Relaxed structures: RhIn4

Films of RhIn4 with (001) faces were cut to different thicknesses. Each has the bulk's composition, and bare surfaces. The in-plane lattice was held at the bulk's, and all atoms relaxed.

RhIn4 (P4/mmm), relaxed in PBEsol (our DFT code):
{"group": "P4/mmm", "cell": {"a": 4.475, "c": 5.926}, "sites": [["In", "4i", 0, 0.5, 0.2588], ["Rh", "1a", 0, 0, 0]]}

RhIn4 (P4/mmm), relaxed in LDA (SIESTA):
{"group": "P4/mmm", "cell": {"a": 4.434, "c": 5.904}, "sites": [["In", "4i", 0, 0.5, 0.2597], ["Rh", "1a", 0, 0, 0]]}

The (001) surface of RhIn4 (P4/mmm), 6.0 Å film, relaxed in r2SCAN (our DFT code):
5
Lattice="4.5176 0 0 0 4.5176 0 0 0 16.1053" pbc="T T F"
In 2.259 0 6.487
In 0 2.259 6.487
Rh 0 0 8.053
In 2.259 0 9.618
In 0 2.259 9.618

The (001) surface of RhIn4 (P4/mmm), 6.0 Å film, relaxed in PBEsol (our DFT code):
5
Lattice="4.4753 0 0 0 4.4753 0 0 0 16.1053" pbc="T T F"
In 2.238 0 6.485
In 0 2.238 6.485
Rh 0 0 8.053
In 2.238 0 9.621
In 0 2.238 9.621

The (001) surface of RhIn4 (P4/mmm), 6.0 Å film, relaxed in LDA (SIESTA):
5
Lattice="4.4338 0 0 0 4.4338 0 0 0 16.1053" pbc="T T F"
In 2.217 0 6.481
In 0 2.217 6.481
Rh 0 0 8.053
In 2.217 0 9.624
In 0 2.217 9.624

The (001) surface of RhIn4 (P4/mmm), 12.0 Å film, relaxed in r2SCAN (our DFT code):
10
Lattice="4.5176 0 0 0 4.5176 0 0 0 22.0881" pbc="T T F"
In 2.259 0 6.539
In 0 2.259 6.539
Rh 0 0 8.026
In 2.259 0 9.61
In 0 2.259 9.61
In 2.259 0 12.478
In 0 2.259 12.478
Rh 0 0 14.062
In 2.259 0 15.549
In 0 2.259 15.549

The (001) surface of RhIn4 (P4/mmm), 12.0 Å film, relaxed in PBEsol (our DFT code):
10
Lattice="4.4753 0 0 0 4.4753 0 0 0 22.0881" pbc="T T F"
In 2.238 0 6.542
In 0 2.238 6.542
Rh 0 0 8.04
In 2.238 0 9.617
In 0 2.238 9.617
In 2.238 0 12.471
In 0 2.238 12.471
Rh 0 0 14.048
In 2.238 0 15.546
In 0 2.238 15.546

The (001) surface of RhIn4 (P4/mmm), 12.0 Å film, relaxed in LDA (SIESTA):
10
Lattice="4.4338 0 0 0 4.4338 0 0 0 22.0881" pbc="T T F"
In 2.217 0 6.551
In 0 2.217 6.551
Rh 0 0 8.055
In 2.217 0 9.628
In 0 2.217 9.628
In 2.217 0 12.46
In 0 2.217 12.46
Rh 0 0 14.033
In 2.217 0 15.537
In 0 2.217 15.537

The (001) surface of RhIn4 (P4/mmm), 17.9 Å film, relaxed in r2SCAN (our DFT code):
15
Lattice="4.5176 0 0 0 4.5176 0 0 0 28.071" pbc="T T F"
In 2.259 0 6.54
In 0 2.259 6.54
Rh 0 0 8.051
In 2.259 0 9.626
In 0 2.259 9.626
In 2.259 0 12.501
In 0 2.259 12.501
Rh 0 0 14.035
In 2.259 0 15.57
In 0 2.259 15.57
In 2.259 0 18.445
In 0 2.259 18.445
Rh 0 0 20.019
In 2.259 0 21.531
In 0 2.259 21.531

The (001) surface of RhIn4 (P4/mmm), 17.9 Å film, relaxed in PBEsol (our DFT code):
15
Lattice="4.4753 0 0 0 4.4753 0 0 0 28.071" pbc="T T F"
In 2.238 0 6.555
In 0 2.238 6.555
Rh 0 0 8.072
In 2.238 0 9.642
In 0 2.238 9.642
In 2.238 0 12.499
In 0 2.238 12.499
Rh 0 0 14.035
In 2.238 0 15.572
In 0 2.238 15.572
In 2.238 0 18.429
In 0 2.238 18.429
Rh 0 0 19.999
In 2.238 0 21.516
In 0 2.238 21.516

The (001) surface of RhIn4 (P4/mmm), 17.9 Å film, relaxed in LDA (SIESTA):
15
Lattice="4.4338 0 0 0 4.4338 0 0 0 28.071" pbc="T T F"
In 2.217 0 6.576
In 0 2.217 6.576
Rh 0 0 8.099
In 2.217 0 9.664
In 0 2.217 9.664
In 2.217 0 12.499
In 0 2.217 12.499
Rh 0 0 14.035
In 2.217 0 15.572
In 0 2.217 15.572
In 2.217 0 18.407
In 0 2.217 18.407
Rh 0 0 19.972
In 2.217 0 21.495
In 0 2.217 21.495
